Relaxed structures: CsBrF6

In CsBrF6, one Br atom in 4 was replaced by Cl, Te or I. All runs used one cell of 32 atoms, in which the atoms and the lattice relaxed.

Cl substituting for Br in CsBrF6 (R-3m), 1 in 4, relaxed in r2SCAN (VASP):
{"group": "R-3m", "cell": {"a": 11.443, "c": 15.406}, "sites": [["Br", "9d", 0, 0.5, 0.5], ["Cl", "3b", 0, 0, 0.5], ["Cs", "3a", 0, 0, 0], ["Cs", "9e", 0, 0.5, 0], ["F", "18h", 0.0743, 0.1485, 0.5671], ["F", "18h", 0.0896, 0.1791, 0.762], ["F", "36i", 0.0108, 0.2547, 0.9031]]}

Cl substituting for Br in CsBrF6 (R-3m), 1 in 4, relaxed in PBEsol (VASP):
{"group": "R-3m", "cell": {"a": 11.488, "c": 15.59}, "sites": [["Br", "9d", 0, 0.5, 0.5], ["Cl", "3b", 0, 0, 0.5], ["Cs", "3a", 0, 0, 0], ["Cs", "9e", 0, 0.5, 0], ["F", "18h", 0.0738, 0.1476, 0.5665], ["F", "18h", 0.0899, 0.1798, 0.7625], ["F", "36i", 0.0116, 0.2551, 0.9028]]}

Te substituting for Br in CsBrF6 (R-3m), 1 in 4, spin-polarized, relaxed in r2SCAN (VASP):
{"group": "R-3m", "cell": {"a": 11.495, "c": 15.657}, "sites": [["Br", "9d", 0, 0.5, 0.5], ["Cs", "3a", 0, 0, 0], ["Cs", "9e", 0, 0.5, 0], ["F", "18h", 0.0801, 0.1602, 0.5724], ["F", "18h", 0.0888, 0.1775, 0.7652], ["F", "36i", 0.0128, 0.2573, 0.9033], ["Te", "3b", 0, 0, 0.5]]}

Te substituting for Br in CsBrF6 (R-3m), 1 in 4, spin-polarized, relaxed in PBEsol (VASP):
{"group": "R-3m", "cell": {"a": 11.552, "c": 15.856}, "sites": [["Br", "9d", 0, 0.5, 0.5], ["Cs", "3a", 0, 0, 0], ["Cs", "9e", 0, 0.5, 0], ["F", "18h", 0.0799, 0.1598, 0.5722], ["F", "18h", 0.0893, 0.1786, 0.7654], ["F", "36i", 0.0136, 0.2576, 0.9027], ["Te", "3b", 0, 0, 0.5]]}

I substituting for Br in CsBrF6 (R-3m), 1 in 4, relaxed in r2SCAN (VASP):
{"group": "R-3m", "cell": {"a": 11.514, "c": 15.696}, "sites": [["Br", "9d", 0, 0.5, 0.5], ["Cs", "3a", 0, 0, 0], ["Cs", "9e", 0, 0.5, 0], ["F", "18h", 0.0813, 0.1626, 0.5736], ["F", "18h", 0.0887, 0.1774, 0.7657], ["F", "36i", 0.0133, 0.2578, 0.9033], ["I", "3b", 0, 0, 0.5]]}

I substituting for Br in CsBrF6 (R-3m), 1 in 4, relaxed in PBEsol (VASP):
{"group": "R-3m", "cell": {"a": 11.57, "c": 15.903}, "sites": [["Br", "9d", 0, 0.5, 0.5], ["Cs", "3a", 0, 0, 0], ["Cs", "9e", 0, 0.5, 0], ["F", "18h", 0.0808, 0.1617, 0.5733], ["F", "18h", 0.0893, 0.1786, 0.7659], ["F", "36i", 0.014, 0.2579, 0.9026], ["I", "3b", 0, 0, 0.5]]}
